Relaxed structures: TaNbRu2

Films of TaNbRu2 with (110) faces were cut to different thicknesses. Each has the bulk's composition, and bare surfaces. The in-plane lattice was held at the bulk's, and all atoms relaxed.

TaNbRu2 (P4/mmm), relaxed in PBE (VASP):
{"group": "P4/mmm", "cell": {"a": 3.055, "c": 6.891}, "sites": [["Nb", "1d", 0.5, 0.5, 0.5], ["Ru", "2g", 0, 0, 0.2315], ["Ta", "1c", 0.5, 0.5, 0]]}

The (110) surface of TaNbRu2 (P4/mmm), 4.3 Å film, relaxed in PBE (VASP):
8
Lattice="6.8908 0 0 0 4.3208 0 0 0 15.1645" pbc="T T F"
Ta 0 0 6.519
Nb 3.445 0 6.559
Ru 1.662 2.16 6.639
Ru 5.229 2.16 6.639
Ru 1.662 0 8.525
Ru 5.229 0 8.525
Ta 0 2.16 8.645
Nb 3.445 2.16 8.605

The (110) surface of TaNbRu2 (P4/mmm), 6.5 Å film, relaxed in PBE (VASP):
12
Lattice="6.8908 0 0 0 4.3208 0 0 0 17.329" pbc="T T F"
Ta 0 0 6.422
Ru 1.614 2.16 6.603
Ru 5.277 2.16 6.603
Nb 3.445 0 6.73
Ru 1.519 0 8.665
Ru 5.372 0 8.665
Ta 0 2.16 8.665
Nb 3.445 2.16 8.665
Nb 3.445 0 10.599
Ru 1.614 2.16 10.726
Ru 5.277 2.16 10.726
Ta 0 0 10.907

The (110) surface of TaNbRu2 (P4/mmm), 8.7 Å film, relaxed in PBE (VASP):
16
Lattice="6.8908 0 0 0 4.3208 0 0 0 19.4935" pbc="T T F"
Ta 0 0 6.388
Ru 1.638 2.16 6.602
Ru 5.252 2.16 6.602
Nb 3.445 0 6.792
Ta 0 2.16 8.591
Ru 1.527 0 8.661
Ru 5.364 0 8.661
Nb 3.445 2.16 8.79
Nb 3.445 0 10.704
Ru 1.527 2.16 10.833
Ru 5.364 2.16 10.833
Ta 0 0 10.902
Nb 3.445 2.16 12.701
Ru 1.638 0 12.891
Ru 5.252 0 12.891
Ta 0 2.16 13.106
